Relaxed structures: SnGeSi2O8

One point defect at a time was put into SnGeSi2O8: Si vacancy; Sn vacancy. The perfect cell has 48 atoms. Its lattice was held, and the atoms relaxed.

SnGeSi2O8 (P-4), relaxed in r2SCAN:
{"group": "P-4", "cell": {"a": 5.057, "c": 7.714}, "sites": [["Ge", "1b", 0, 0, 0.5], ["O", "4h", 0.1288, 0.2631, 0.3812], ["O", "4h", 0.2259, 0.6377, 0.148], ["Si", "2g", 0, 0.5, 0.2661], ["Sn", "1c", 0.5, 0.5, 0]]}

A neutral Si vacancy in SnGeSi2O8 (P-4), 48-atom cell, spin-polarized, relaxed in r2SCAN:
{"group": "C2", "cell": {"a": 14.303, "b": 15.428, "c": 10.114, "beta": 135.0}, "sites": [["Ge", "4c", 0.2427, 0.4953, 0.7582], ["Ge", "4c", 0.2499, 0.0035, 0.7409], ["O", "4c", 0.0518, 0.3261, 0.1779], ["O", "4c", 0.0684, 0.8265, 0.6819], ["O", "4c", 0.0743, 0.8269, 0.1853], ["O", "4c", 0.0903, 0.2974, 0.6469], ["O", "4c", 0.1088, 0.425, 0.5737], ["O", "4c", 0.1165, 0.9434, 0.5489], ["O", "4c", 0.1169, 0.9407, 0.0452], ["O", "4c", 0.1211, 0.6756, 0.9461], ["O", "4c", 0.1233, 0.4397, 0.07], ["O", "4c", 0.1248, 0.1698, 0.4288], ["O", "4c", 0.1457, 0.6837, 0.4705], ["O", "4c", 0.1503, 0.1871, 0.9537], ["O", "4c", 0.1841, 0.5605, 0.8264], ["O", "4c", 0.1852, 0.563, 0.3251], ["O", "4c", 0.1904, 0.0657, 0.812], ["O", "4c", 0.2015, 0.0524, 0.3238], ["Si", "2a", 0, 0.3819, 0], ["Si", "2a", 0, 0.8847, 0], ["Si", "2b", 0, 0.8858, 0.5], ["Si", "4c", 0.2423, 0.6218, 0.0025], ["Si", "4c", 0.2476, 0.118, 0.4874], ["Sn", "4c", 0.0068, 0.7538, 0.2572], ["Sn", "4c", 0.0093, 0.2566, 0.7358]]}

A neutral Si vacancy in SnGeSi2O8 (P-4), 48-atom cell, spin-polarized, relaxed in PBEsol:
{"group": "C2", "cell": {"a": 14.361, "b": 15.394, "c": 10.155, "beta": 135.0}, "sites": [["Ge", "4c", 0.2422, 0.4951, 0.7579], ["Ge", "4c", 0.2498, 0.5034, 0.2583], ["O", "4c", 0.0547, 0.3259, 0.18], ["O", "4c", 0.0696, 0.8264, 0.6832], ["O", "4c", 0.0757, 0.8271, 0.1866], ["O", "4c", 0.0877, 0.298, 0.6458], ["O", "4c", 0.1085, 0.4243, 0.5748], ["O", "4c", 0.1166, 0.9409, 0.0435], ["O", "4c", 0.1167, 0.9432, 0.5483], ["O", "4c", 0.1218, 0.6763, 0.9484], ["O", "4c", 0.123, 0.4395, 0.0674], ["O", "4c", 0.1255, 0.1695, 0.4308], ["O", "4c", 0.1449, 0.6836, 0.4706], ["O", "4c", 0.1498, 0.187, 0.9554], ["O", "4c", 0.1827, 0.5609, 0.825], ["O", "4c", 0.1835, 0.5628, 0.3231], ["O", "4c", 0.1891, 0.066, 0.8109], ["O", "4c", 0.2011, 0.052, 0.3237], ["Si", "2a", 0, 0.3818, 0], ["Si", "2a", 0, 0.8849, 0], ["Si", "2b", 0, 0.8856, 0.5], ["Si", "4c", 0.2425, 0.6222, 0.0025], ["Si", "4c", 0.2484, 0.1178, 0.4885], ["Sn", "4c", 0.0066, 0.7541, 0.2567], ["Sn", "4c", 0.0087, 0.2563, 0.7367]]}

A neutral Sn vacancy in SnGeSi2O8 (P-4), 48-atom cell, relaxed in r2SCAN:
{"group": "I-4", "cell": {"a": 10.114, "c": 15.428}, "sites": [["Ge", "8g", 0.2234, 0.2563, 0.247], ["O", "8g", 0.0447, 0.9422, 0.8928], ["O", "8g", 0.0491, 0.3556, 0.4537], ["O", "8g", 0.0519, 0.3257, 0.9255], ["O", "8g", 0.0827, 0.8681, 0.4268], ["O", "8g", 0.1057, 0.2063, 0.321], ["O", "8g", 0.115, 0.7294, 0.8088], ["O", "8g", 0.1249, 0.6626, 0.3241], ["O", "8g", 0.1373, 0.1761, 0.796], ["Si", "8g", 0.0123, 0.2068, 0.8579], ["Si", "8g", 0.0143, 0.7403, 0.3816], ["Sn", "2b", 0, 0, 0.5], ["Sn", "4f", 0, 0.5, 0.5282]]}

A neutral Sn vacancy in SnGeSi2O8 (P-4), 48-atom cell, relaxed in PBEsol:
{"group": "I-4", "cell": {"a": 10.155, "c": 15.394}, "sites": [["Ge", "8g", 0.2241, 0.2569, 0.2464], ["O", "8g", 0.0446, 0.9428, 0.8926], ["O", "8g", 0.0522, 0.3561, 0.4537], ["O", "8g", 0.0544, 0.3261, 0.9257], ["O", "8g", 0.0826, 0.8674, 0.427], ["O", "8g", 0.1074, 0.2047, 0.3212], ["O", "8g", 0.1168, 0.7281, 0.8112], ["O", "8g", 0.1231, 0.6615, 0.3239], ["O", "8g", 0.1357, 0.1753, 0.7948], ["Si", "8g", 0.0121, 0.2069, 0.8582], ["Si", "8g", 0.0126, 0.7402, 0.3816], ["Sn", "2b", 0, 0, 0.5], ["Sn", "4f", 0, 0.5, 0.5281]]}
